Relaxed structures: FePtPdNi

The amount of Ge in FePtPdNi was varied, by putting it in place of one Ni atom in cells of 32 and 16 atoms. In each cell the atoms and the lattice relaxed.

FePtPdNi (Pmmm), spin-polarized, relaxed in LAK (VASP):
{"group": "Pmmm", "cell": {"a": 3.686, "b": 3.889, "c": 3.941}, "sites": [["Fe", "1a", 0, 0, 0], ["Ni", "1g", 0, 0.5, 0.5], ["Pd", "1d", 0.5, 0, 0.5], ["Pt", "1f", 0.5, 0.5, 0]]}

Ge substituting for Ni in FePtPdNi (Pmmm), 12.5% Ge, spin-polarized, relaxed in PBE (VASP):
{"group": "Fmmm", "cell": {"a": 7.806, "b": 14.571, "c": 15.506}, "sites": [["Fe", "16j", 0.25, 0.25, 0.1242], ["Fe", "16n", 0.2363, 0, 0.3697], ["Ge", "4a", 0, 0, 0], ["Ni", "4b", 0, 0, 0.5], ["Ni", "8c", 0, 0.25, 0.25], ["Ni", "8h", 0, 0.2491, 0], ["Ni", "8i", 0, 0, 0.2531], ["Pd", "16m", 0, 0.1214, 0.1256], ["Pd", "16m", 0, 0.1276, 0.3753], ["Pt", "16k", 0.25, 0.1268, 0.25], ["Pt", "16o", 0.2485, 0.1239, 0.5]]}

Ge substituting for Ni in FePtPdNi (Pmmm), 25% Ge, spin-polarized, relaxed in PBE (VASP):
{"group": "Immm", "cell": {"a": 7.244, "b": 7.809, "c": 7.865}, "sites": [["Fe", "8l", 0, 0.2362, 0.2341], ["Ge", "2b", 0, 0.5, 0.5], ["Ni", "2a", 0, 0, 0], ["Ni", "2c", 0, 0, 0.5], ["Ni", "2d", 0, 0.5, 0], ["Pd", "8n", 0.2393, 0.2496, 0.5], ["Pt", "8m", 0.2429, 0.5, 0.2475]]}

Ge substituting for Ni in FePtPdNi (Pmmm), 25% Ge, spin-polarized, relaxed in LAK (VASP):
{"group": "Immm", "cell": {"a": 7.313, "b": 7.891, "c": 7.977}, "sites": [["Fe", "8l", 0, 0.237, 0.232], ["Ge", "2b", 0, 0.5, 0.5], ["Ni", "2a", 0, 0, 0], ["Ni", "2c", 0, 0, 0.5], ["Ni", "2d", 0, 0.5, 0], ["Pd", "8n", 0.2365, 0.2502, 0.5], ["Pt", "8m", 0.2447, 0.5, 0.2474]]}
